Relaxed structures: TaSi4C5

In TaSi4C5, one C atom in 20 (site 5 of 5) was replaced by B, N or As. All runs used one cell of 40 atoms, in which the atoms and the lattice relaxed.

B substituting for C (site 5 of 5) in TaSi4C5 (P3m1), 1 in 20, relaxed in PBEsol (VASP):
{"group": "P3m1", "cell": {"a": 6.308, "c": 13.031}, "sites": [["B", "1a", 0, 0, 0.7496], ["C", "1a", 0, 0, 0.1626], ["C", "1b", "1/3", "2/3", 0.5502], ["C", "1b", "1/3", "2/3", 0.9298], ["C", "1c", "2/3", "1/3", 0.357], ["C", "3d", 0.0001, 0.5, 0.1665], ["C", "3d", 0.1665, 0.333, 0.3572], ["C", "3d", 0.3344, 0.1672, 0.5486], ["C", "3d", 0.3437, 0.1719, 0.9363], ["C", "3d", 0.5009, 0.0018, 0.743], ["Si", "1a", 0, 0, 0.5964], ["Si", "1b", "1/3", "2/3", 0.4033], ["Si", "1b", "1/3", "2/3", 0.7849], ["Si", "1c", "2/3", "1/3", 0.2115], ["Si", "3d", 0.1658, 0.3316, 0.2105], ["Si", "3d", 0.3334, 0.1667, 0.4032], ["Si", "3d", 0.3394, 0.1697, 0.7885], ["Si", "3d", 0.5008, 0.0016, 0.5956], ["Ta", "1a", 0, 0, 0.996], ["Ta", "3d", 0.0062, 0.5031, 0.0036]]}

N substituting for C (site 5 of 5) in TaSi4C5 (P3m1), 1 in 20, relaxed in PBEsol (VASP):
{"group": "P3m1", "cell": {"a": 6.247, "c": 13.087}, "sites": [["C", "1a", 0, 0, 0.169], ["C", "1b", "1/3", "2/3", 0.5493], ["C", "1b", "1/3", "2/3", 0.9347], ["C", "1c", "2/3", "1/3", 0.3593], ["C", "3d", 0.0005, 0.5003, 0.1674], ["C", "3d", 0.0024, 0.5012, 0.7414], ["C", "3d", 0.1667, 0.3335, 0.3589], ["C", "3d", 0.3269, 0.1634, 0.9289], ["C", "3d", 0.3327, 0.1664, 0.5512], ["N", "1a", 0, 0, 0.7388], ["Si", "1a", 0, 0, 0.593], ["Si", "1b", "1/3", "2/3", 0.4028], ["Si", "1b", "1/3", "2/3", 0.7919], ["Si", "1c", "2/3", "1/3", 0.2104], ["Si", "3d", 0.0017, 0.5009, 0.595], ["Si", "3d", 0.1667, 0.3335, 0.2112], ["Si", "3d", 0.333, 0.1665, 0.4029], ["Si", "3d", 0.3368, 0.1684, 0.7894], ["Ta", "1a", 0, 0, 0.0054], ["Ta", "3d", 0.5031, 0.0062, 0.0021]]}

As substituting for C (site 5 of 5) in TaSi4C5 (P3m1), 1 in 20, relaxed in PBEsol (VASP):
{"group": "P3m1", "cell": {"a": 6.323, "c": 13.259}, "sites": [["As", "1a", 0, 0, 0.7444], ["C", "1a", 0, 0, 0.1673], ["C", "1b", "1/3", "2/3", 0.5498], ["C", "1b", "1/3", "2/3", 0.9196], ["C", "1c", "2/3", "1/3", 0.3547], ["C", "3d", 0.1667, 0.3335, 0.3569], ["C", "3d", 0.3384, 0.1692, 0.5435], ["C", "3d", 0.3489, 0.1745, 0.9421], ["C", "3d", 0.5003, 0.0006, 0.1693], ["C", "3d", 0.5016, 0.0031, 0.7395], ["Si", "1a", 0, 0, 0.5722], ["Si", "1b", "1/3", "2/3", 0.4022], ["Si", "1b", "1/3", "2/3", 0.7829], ["Si", "1c", "2/3", "1/3", 0.211], ["Si", "3d", 0.1675, 0.3351, 0.2105], ["Si", "3d", 0.3359, 0.1679, 0.3989], ["Si", "3d", 0.3797, 0.1898, 0.8023], ["Si", "3d", 0.5013, 0.0027, 0.5934], ["Ta", "1a", 0, 0, 0.0059], ["Ta", "3d", 0.027, 0.5135, 0.007]]}
